RbKAgNbO4 (I-4)

This crystal was derived from K2NaNbO4 (I-4) by replacing Na by Ag, then replacing 50% of the K by Rb in an ordered pattern.

We optimised the atoms and lattice with plane-wave HSE06 in our DFT code, keeping the symmetry. For comparison we relaxed it with r2SCAN (our DFT code) and the machine-learned potential MACE-MPA-0.

Computing times, on virtual CPUs of a shared Intel Xeon server
Method | k-points | One run
HSE06 (our DFT code) | 4×4×4 | 2.6 min on 2 CPUs
r2SCAN (our DFT code) | 6×6×6 | 1.9 min on 1 CPU
r2SCAN+D3(BJ)-ATM (our DFT code) | 6×6×6 | 98 s on 1 CPU
SCAN+rVV10 (VASP) | 6×6×6 | not given
sX-LDA (VASP) | 3×3×3 | not given
HSE06+BSE (VASP) | 6×6×6 | not given
MACE-MPA-0 | n/a | under 1 s on 1 CPU
One run is the wall time to compute the 8-atom cell from scratch, at fixed geometry with those k-points, plus any analysis of its bands, orbitals and charges, which differs between methods. Semilocal runs correct the energies, forces and stresses of HSE06 (our DFT code) for a coarse k-mesh, and a single run's time leaves them out. The time of a method with +BSE in its name includes its semilocal bands and screening, but not the run whose gap it borrows.

{"space_group": "I-4 (No. 82)", "abc_angstrom": [5.642, 5.642, 10.312], "angles": [90, 90, 90], "sites": [["O", "8g", 0.155, 0.2801, 0.3518], ["Ag", "2b", 0, 0, 0.5], ["Rb", "2a", 0, 0, 0], ["K", "2d", 0.5, 0, 0.25], ["Nb", "2c", 0, 0.5, 0.25]]}

K has 4 O at 2.72 Å; Rb has 4 O at 2.77 Å; Nb has 4 O at 1.85 Å.

Property | Method and value
Band gap (eV) | HSE06 gives 3.83, r2SCAN gives 2.66
Formation energy (eV/atom) | HSE06 gives −1.878, r2SCAN gives −1.987, MACE-MPA-0 gives −1.938
Volume per atom (Å³) | HSE06 gives 20.52, r2SCAN gives 20.18, MACE-MPA-0 gives 21.27
Bulk modulus (GPa) | MACE-MPA-0 gives 37
Harmonic-mean electron mass (m_e) | r2SCAN gives 0.657
Shear modulus (GPa) | MACE-MPA-0 gives 11

In HSE06 the gap is indirect. Excitons were added by the Bethe-Salpeter equation (HSE06+BSE, in VASP), on r2SCAN bands moved rigidly to the gap of HSE06. In tests, such excitons' binding energies lay 10 to 90% above those of published calculations. The ions are held still. In a polar crystal their screening weakens the real binding, at times severalfold if it is well under 1 eV. The equation's k-mesh and limited bands can put its refractive index 5% off, or 10% near the absorption edge. HSE06's gap is often 1 to 3 eV too narrow in a wide-gap crystal, and about 1 eV in a thin film, which puts the excitons too low by as much, and an index up to 15% too high. In HSE06+BSE, the lowest direct exciton's binding energy is 1.24 eV, the lowest bright exciton's energy is 3.04 eV and the mean refractive index at 589 nm is 1.87. The binding energy counts from the smallest direct gap, and that exciton is bright.

At 0 K, HSE06 finds no imaginary vibration at the zone centre.